Relaxed structures: IrO2

In IrO2, one Ir atom in 8 was replaced by Be, P or Ca. All runs used one cell of 24 atoms, in which the atoms and the lattice relaxed.

IrO2 (P42/mnm), relaxed in HISS+SOC (our DFT code):
{"group": "P4_2/mnm", "cell": {"a": 4.476, "c": 3.118}, "sites": [["Ir", "2a", 0, 0, 0], ["O", "4g", 0.1931, 0.1931, 0.5]]}

IrO2 (P42/mnm), relaxed in vdW-DF-cx (SIESTA):
{"group": "P4_2/mnm", "cell": {"a": 4.477, "c": 3.173}, "sites": [["Ir", "2a", 0, 0, 0], ["O", "4g", 0.1911, 0.1911, 0.5]]}

Be substituting for Ir in IrO2 (P42/mnm), 1 in 8, relaxed in r2SCAN (our DFT code):
{"group": "Immm", "cell": {"a": 6.273, "b": 6.33, "c": 12.404}, "sites": [["Be", "2a", 0, 0, 0], ["Ir", "2c", 0, 0, 0.5], ["Ir", "4i", 0, 0, 0.2431], ["Ir", "4j", 0, 0.5, 0.1219], ["Ir", "4j", 0, 0.5, 0.3753], ["O", "4g", 0, 0.3017, 0], ["O", "4h", 0, 0.3072, 0.5], ["O", "8l", 0, 0.3075, 0.2485], ["O", "8m", 0.1892, 0, 0.1176], ["O", "8m", 0.1921, 0, 0.3734]]}

Be substituting for Ir in IrO2 (P42/mnm), 1 in 8, relaxed in PBEsol (our DFT code):
{"group": "Immm", "cell": {"a": 6.255, "b": 6.309, "c": 12.383}, "sites": [["Be", "2a", 0, 0, 0], ["Ir", "2c", 0, 0, 0.5], ["Ir", "4i", 0, 0, 0.2433], ["Ir", "4j", 0, 0.5, 0.122], ["Ir", "4j", 0, 0.5, 0.3752], ["O", "4g", 0, 0.3016, 0], ["O", "4h", 0, 0.3074, 0.5], ["O", "8l", 0, 0.3078, 0.2486], ["O", "8m", 0.1888, 0, 0.1177], ["O", "8m", 0.1917, 0, 0.3734]]}

Be substituting for Ir in IrO2 (P42/mnm), 1 in 8, relaxed in BEEF-vdW (VASP):
{"group": "Immm", "cell": {"a": 6.37, "b": 6.432, "c": 12.566}, "sites": [["Be", "2a", 0, 0, 0], ["Ir", "2c", 0, 0, 0.5], ["Ir", "4i", 0, 0, 0.2429], ["Ir", "4j", 0, 0.5, 0.1218], ["Ir", "4j", 0, 0.5, 0.3752], ["O", "4g", 0, 0.3012, 0], ["O", "4h", 0, 0.3069, 0.5], ["O", "8l", 0, 0.3072, 0.2485], ["O", "8m", 0.1887, 0, 0.117], ["O", "8m", 0.1922, 0, 0.3734]]}

Be substituting for Ir in IrO2 (P42/mnm), 1 in 8, relaxed in HSE06 (our DFT code):
{"group": "Immm", "cell": {"a": 6.237, "b": 6.323, "c": 12.307}, "sites": [["Be", "2a", 0, 0, 0], ["Ir", "2c", 0, 0, 0.5], ["Ir", "4i", 0, 0, 0.2435], ["Ir", "4j", 0, 0.5, 0.1221], ["Ir", "4j", 0, 0.5, 0.3753], ["O", "4g", 0, 0.3024, 0], ["O", "4h", 0, 0.3073, 0.5], ["O", "8l", 0, 0.3071, 0.2486], ["O", "8m", 0.1906, 0, 0.1185], ["O", "8m", 0.1933, 0, 0.3736]]}

Be substituting for Ir in IrO2 (P42/mnm), 1 in 8, relaxed in HISS+SOC (our DFT code):
{"group": "Immm", "cell": {"a": 6.217, "b": 6.354, "c": 12.269}, "sites": [["Be", "2a", 0, 0, 0], ["Ir", "2c", 0, 0, 0.5], ["Ir", "4i", 0, 0, 0.2439], ["Ir", "4j", 0, 0.5, 0.1224], ["Ir", "4j", 0, 0.5, 0.3754], ["O", "4g", 0, 0.3046, 0], ["O", "4h", 0, 0.3082, 0.5], ["O", "8l", 0, 0.3088, 0.2486], ["O", "8m", 0.1945, 0, 0.1187], ["O", "8m", 0.1956, 0, 0.3738]]}

P substituting for Ir in IrO2 (P42/mnm), 1 in 8, relaxed in r2SCAN (our DFT code):
{"group": "Immm", "cell": {"a": 6.295, "b": 6.321, "c": 12.362}, "sites": [["Ir", "2c", 0, 0, 0.5], ["Ir", "4i", 0, 0, 0.244], ["Ir", "4j", 0, 0.5, 0.1221], ["Ir", "4j", 0, 0.5, 0.3743], ["O", "4e", 0.2181, 0.5, 0.5], ["O", "4f", 0.1947, 0.5, 0], ["O", "8l", 0, 0.1796, 0.1085], ["O", "8l", 0, 0.1913, 0.3736], ["O", "8m", 0.1936, 0.5, 0.2508], ["P", "2a", 0, 0, 0]]}

P substituting for Ir in IrO2 (P42/mnm), 1 in 8, relaxed in PBEsol (our DFT code):
{"group": "Immm", "cell": {"a": 6.278, "b": 6.297, "c": 12.343}, "sites": [["Ir", "2c", 0, 0, 0.5], ["Ir", "4i", 0, 0, 0.2443], ["Ir", "4j", 0, 0.5, 0.1222], ["Ir", "4j", 0, 0.5, 0.3743], ["O", "4e", 0.2162, 0.5, 0.5], ["O", "4f", 0.1943, 0.5, 0], ["O", "8l", 0, 0.1803, 0.1096], ["O", "8l", 0, 0.1911, 0.3736], ["O", "8m", 0.1933, 0.5, 0.2506], ["P", "2a", 0, 0, 0]]}

P substituting for Ir in IrO2 (P42/mnm), 1 in 8, relaxed in BEEF-vdW (VASP):
{"group": "Immm", "cell": {"a": 6.391, "b": 6.415, "c": 12.526}, "sites": [["Ir", "2c", 0, 0, 0.5], ["Ir", "4i", 0, 0, 0.2438], ["Ir", "4j", 0, 0.5, 0.122], ["Ir", "4j", 0, 0.5, 0.3743], ["O", "4e", 0.2193, 0.5, 0.5], ["O", "4f", 0.1948, 0.5, 0], ["O", "8l", 0, 0.1791, 0.1083], ["O", "8l", 0, 0.1915, 0.3736], ["O", "8m", 0.1937, 0.5, 0.2507], ["P", "2a", 0, 0, 0]]}

P substituting for Ir in IrO2 (P42/mnm), 1 in 8, relaxed in HSE06 (our DFT code):
{"group": "Immm", "cell": {"a": 6.257, "b": 6.316, "c": 12.263}, "sites": [["Ir", "2c", 0, 0, 0.5], ["Ir", "4i", 0, 0, 0.2441], ["Ir", "4j", 0, 0.5, 0.1223], ["Ir", "4j", 0, 0.5, 0.3744], ["O", "4e", 0.2176, 0.5, 0.5], ["O", "4f", 0.196, 0.5, 0], ["O", "8l", 0, 0.1791, 0.1084], ["O", "8l", 0, 0.1916, 0.3739], ["O", "8m", 0.1948, 0.5, 0.2511], ["P", "2a", 0, 0, 0]]}

P substituting for Ir in IrO2 (P42/mnm), 1 in 8, relaxed in HISS+SOC (our DFT code):
{"group": "Immm", "cell": {"a": 6.236, "b": 6.346, "c": 12.205}, "sites": [["Ir", "2c", 0, 0, 0.5], ["Ir", "4i", 0, 0, 0.2438], ["Ir", "4j", 0, 0.5, 0.1227], ["Ir", "4j", 0, 0.5, 0.3752], ["O", "4e", 0.2216, 0.5, 0.5], ["O", "4f", 0.1991, 0.5, 0], ["O", "8l", 0, 0.1786, 0.1087], ["O", "8l", 0, 0.1887, 0.3735], ["O", "8m", 0.1991, 0.5, 0.252], ["P", "2a", 0, 0, 0]]}

Ca substituting for Ir in IrO2 (P42/mnm), 1 in 8, relaxed in r2SCAN (our DFT code):
{"group": "Immm", "cell": {"a": 6.4, "b": 6.482, "c": 12.732}, "sites": [["Ca", "2a", 0, 0, 0], ["Ir", "2c", 0, 0, 0.5], ["Ir", "4i", 0, 0, 0.2529], ["Ir", "4j", 0, 0.5, 0.1226], ["Ir", "4j", 0, 0.5, 0.3712], ["O", "4g", 0, 0.325, 0], ["O", "4h", 0, 0.31, 0.5], ["O", "8l", 0, 0.3088, 0.2497], ["O", "8m", 0.1938, 0, 0.3757], ["O", "8m", 0.2037, 0, 0.1387]]}

Ca substituting for Ir in IrO2 (P42/mnm), 1 in 8, relaxed in PBEsol (our DFT code):
{"group": "Immm", "cell": {"a": 6.383, "b": 6.454, "c": 12.699}, "sites": [["Ca", "2a", 0, 0, 0], ["Ir", "2c", 0, 0, 0.5], ["Ir", "4i", 0, 0, 0.2528], ["Ir", "4j", 0, 0.5, 0.1228], ["Ir", "4j", 0, 0.5, 0.3713], ["O", "4g", 0, 0.325, 0], ["O", "4h", 0, 0.3099, 0.5], ["O", "8l", 0, 0.309, 0.2497], ["O", "8m", 0.1934, 0, 0.3758], ["O", "8m", 0.203, 0, 0.1384]]}

Ca substituting for Ir in IrO2 (P42/mnm), 1 in 8, relaxed in BEEF-vdW (VASP):
{"group": "Immm", "cell": {"a": 6.501, "b": 6.587, "c": 12.92}, "sites": [["Ca", "2a", 0, 0, 0], ["Ir", "2c", 0, 0, 0.5], ["Ir", "4i", 0, 0, 0.2528], ["Ir", "4j", 0, 0.5, 0.1223], ["Ir", "4j", 0, 0.5, 0.3706], ["O", "4g", 0, 0.3247, 0], ["O", "4h", 0, 0.3097, 0.5], ["O", "8l", 0, 0.3087, 0.2493], ["O", "8m", 0.1937, 0, 0.3759], ["O", "8m", 0.2032, 0, 0.1379]]}

Ca substituting for Ir in IrO2 (P42/mnm), 1 in 8, relaxed in HSE06 (our DFT code):
{"group": "Immm", "cell": {"a": 6.34, "b": 6.488, "c": 12.671}, "sites": [["Ca", "2a", 0, 0, 0], ["Ir", "2c", 0, 0, 0.5], ["Ir", "4i", 0, 0, 0.2535], ["Ir", "4j", 0, 0.5, 0.1223], ["Ir", "4j", 0, 0.5, 0.3699], ["O", "4g", 0, 0.3248, 0], ["O", "4h", 0, 0.3111, 0.5], ["O", "8l", 0, 0.3093, 0.2496], ["O", "8m", 0.1959, 0, 0.3765], ["O", "8m", 0.2052, 0, 0.138]]}

Ca substituting for Ir in IrO2 (P42/mnm), 1 in 8, relaxed in HISS+SOC (our DFT code):
{"group": "Immm", "cell": {"a": 6.368, "b": 6.496, "c": 12.566}, "sites": [["Ca", "2a", 0, 0, 0], ["Ir", "2c", 0, 0, 0.5], ["Ir", "4i", 0, 0, 0.253], ["Ir", "4j", 0, 0.5, 0.123], ["Ir", "4j", 0, 0.5, 0.3709], ["O", "4g", 0, 0.326, 0], ["O", "4h", 0, 0.3111, 0.5], ["O", "8l", 0, 0.3091, 0.2488], ["O", "8m", 0.1983, 0, 0.3766], ["O", "8m", 0.2085, 0, 0.1385]]}

Ca substituting for Ir in IrO2 (P42/mnm), 1 in 8, relaxed in vdW-DF-cx (SIESTA):
{"group": "Immm", "cell": {"a": 6.384, "b": 6.458, "c": 12.802}, "sites": [["Ca", "2a", 0, 0, 0], ["Ir", "2c", 0, 0, 0.5], ["Ir", "4i", 0, 0, 0.2531], ["Ir", "4j", 0, 0.5, 0.1227], ["Ir", "4j", 0, 0.5, 0.371], ["O", "4g", 0, 0.3247, 0], ["O", "4h", 0, 0.31, 0.5], ["O", "8l", 0, 0.3091, 0.2495], ["O", "8m", 0.1933, 0, 0.3759], ["O", "8m", 0.2018, 0, 0.1379]]}
